Relaxed structures: Ta2WSnS8

Hydrostatic pressure was applied to Ta2WSnS8. The atoms and the lattice relaxed at each pressure.

Ta2WSnS8 (Cm), relaxed in r2SCAN+D3(BJ) (VASP):
{"group": "Cm", "cell": {"a": 25.041, "b": 3.359, "c": 5.848, "beta": 103.29}, "sites": [["S", "2a", 0.0594, 0, 0.4111], ["S", "2a", 0.0598, 0.5, 0.8763], ["S", "2a", 0.1893, 0.5, 0.0034], ["S", "2a", 0.1913, 0, 0.5485], ["S", "2a", 0.3124, 0.5, 0.4732], ["S", "2a", 0.3139, 0, 0.9852], ["S", "2a", 0.4365, 0, 0.1051], ["S", "2a", 0.4372, 0.5, 0.5974], ["Sn", "2a", 0.1262, 0.5, 0.2938], ["Ta", "2a", 0.1239, 0, 0.793], ["Ta", "2a", 0.3748, 0, 0.7032], ["W", "2a", 0.3752, 0.5, 0.2097]]}

Ta2WSnS8 (Cm), relaxed in rev-vdW-DF2 (VASP) (doubtful: this method may have relaxed the cell to another structure than the given one):
{"group": "Cm", "cell": {"a": 24.818, "b": 3.363, "c": 5.871, "beta": 101.96}, "sites": [["S", "2a", 0.0559, 0.5, 0.8751], ["S", "2a", 0.0606, 0, 0.4001], ["S", "2a", 0.1873, 0.5, 0.9923], ["S", "2a", 0.1946, 0, 0.5706], ["S", "2a", 0.3119, 0.5, 0.4775], ["S", "2a", 0.3134, 0, 0.9901], ["S", "2a", 0.4374, 0, 0.0982], ["S", "2a", 0.438, 0.5, 0.5897], ["Sn", "2a", 0.1328, 0.5, 0.3073], ["Ta", "2a", 0.118, 0, 0.7882], ["Ta", "2a", 0.3749, 0, 0.7027], ["W", "2a", 0.3754, 0.5, 0.2081]]}

Ta2WSnS8 (Cm), at 1 GPa, relaxed in r2SCAN+D3(BJ) (VASP):
{"group": "Cm", "cell": {"a": 24.666, "b": 3.349, "c": 5.825, "beta": 103.54}, "sites": [["S", "2a", 0.0581, 0, 0.411], ["S", "2a", 0.059, 0.5, 0.8753], ["S", "2a", 0.1907, 0.5, 0.0056], ["S", "2a", 0.1922, 0, 0.5474], ["S", "2a", 0.3113, 0.5, 0.4715], ["S", "2a", 0.3129, 0, 0.9839], ["S", "2a", 0.4376, 0, 0.1063], ["S", "2a", 0.4381, 0.5, 0.599], ["Sn", "2a", 0.1255, 0.5, 0.2933], ["Ta", "2a", 0.1246, 0, 0.7938], ["Ta", "2a", 0.3747, 0, 0.7032], ["W", "2a", 0.3753, 0.5, 0.2096]]}

Ta2WSnS8 (Cm), at 1 GPa, relaxed in rev-vdW-DF2 (VASP) (doubtful: this method may have relaxed the cell to another structure than the given one):
{"group": "Cm", "cell": {"a": 24.465, "b": 3.352, "c": 5.839, "beta": 102.49}, "sites": [["S", "2a", 0.0557, 0.5, 0.8749], ["S", "2a", 0.0585, 0, 0.4022], ["S", "2a", 0.1895, 0.5, 0.9968], ["S", "2a", 0.1951, 0, 0.5663], ["S", "2a", 0.3107, 0.5, 0.4746], ["S", "2a", 0.3123, 0, 0.9877], ["S", "2a", 0.4386, 0, 0.1012], ["S", "2a", 0.439, 0.5, 0.5931], ["Sn", "2a", 0.1307, 0.5, 0.3024], ["Ta", "2a", 0.1196, 0, 0.7897], ["Ta", "2a", 0.3748, 0, 0.7028], ["W", "2a", 0.3755, 0.5, 0.2083]]}

Ta2WSnS8 (Cm), at 2 GPa, relaxed in r2SCAN+D3(BJ) (VASP):
{"group": "Cm", "cell": {"a": 24.371, "b": 3.339, "c": 5.803, "beta": 103.64}, "sites": [["S", "2a", 0.0572, 0, 0.4096], ["S", "2a", 0.0582, 0.5, 0.8749], ["S", "2a", 0.1915, 0.5, 0.0067], ["S", "2a", 0.1931, 0, 0.548], ["S", "2a", 0.3105, 0.5, 0.4706], ["S", "2a", 0.3121, 0, 0.9834], ["S", "2a", 0.4384, 0, 0.107], ["S", "2a", 0.4389, 0.5, 0.5999], ["Sn", "2a", 0.1255, 0.5, 0.2932], ["Ta", "2a", 0.1245, 0, 0.7939], ["Ta", "2a", 0.3747, 0, 0.7033], ["W", "2a", 0.3754, 0.5, 0.2095]]}

Ta2WSnS8 (Cm), at 2 GPa, relaxed in rev-vdW-DF2 (VASP):
{"group": "Cm", "cell": {"a": 24.27, "b": 3.342, "c": 5.806, "beta": 103.6}, "sites": [["S", "2a", 0.0561, 0, 0.4098], ["S", "2a", 0.0567, 0.5, 0.8727], ["S", "2a", 0.1925, 0.5, 0.0046], ["S", "2a", 0.1947, 0, 0.554], ["S", "2a", 0.3096, 0.5, 0.4696], ["S", "2a", 0.3113, 0, 0.9829], ["S", "2a", 0.4394, 0, 0.1071], ["S", "2a", 0.4397, 0.5, 0.5999], ["Sn", "2a", 0.1262, 0.5, 0.2938], ["Ta", "2a", 0.1239, 0, 0.7933], ["Ta", "2a", 0.3746, 0, 0.7033], ["W", "2a", 0.3754, 0.5, 0.209]]}

Ta2WSnS8 (Cm), at 4 GPa, relaxed in r2SCAN+D3(BJ) (VASP):
{"group": "Cm", "cell": {"a": 23.941, "b": 3.321, "c": 5.762, "beta": 103.8}, "sites": [["S", "2a", 0.0558, 0, 0.408], ["S", "2a", 0.0569, 0.5, 0.8745], ["S", "2a", 0.1928, 0.5, 0.0087], ["S", "2a", 0.1944, 0, 0.5486], ["S", "2a", 0.3092, 0.5, 0.4688], ["S", "2a", 0.311, 0, 0.9821], ["S", "2a", 0.4398, 0, 0.108], ["S", "2a", 0.4401, 0.5, 0.6012], ["Sn", "2a", 0.1254, 0.5, 0.2935], ["Ta", "2a", 0.1246, 0, 0.7944], ["Ta", "2a", 0.3746, 0, 0.7032], ["W", "2a", 0.3755, 0.5, 0.2092]]}

Ta2WSnS8 (Cm), at 4 GPa, relaxed in rev-vdW-DF2 (VASP):
{"group": "Cm", "cell": {"a": 23.857, "b": 3.323, "c": 5.76, "beta": 103.81}, "sites": [["S", "2a", 0.0544, 0, 0.4087], ["S", "2a", 0.0556, 0.5, 0.8719], ["S", "2a", 0.194, 0.5, 0.0074], ["S", "2a", 0.1958, 0, 0.5531], ["S", "2a", 0.3083, 0.5, 0.4676], ["S", "2a", 0.3101, 0, 0.9815], ["S", "2a", 0.4408, 0, 0.1085], ["S", "2a", 0.4409, 0.5, 0.6018], ["Sn", "2a", 0.1257, 0.5, 0.2935], ["Ta", "2a", 0.1244, 0, 0.7941], ["Ta", "2a", 0.3745, 0, 0.7032], ["W", "2a", 0.3755, 0.5, 0.2088]]}
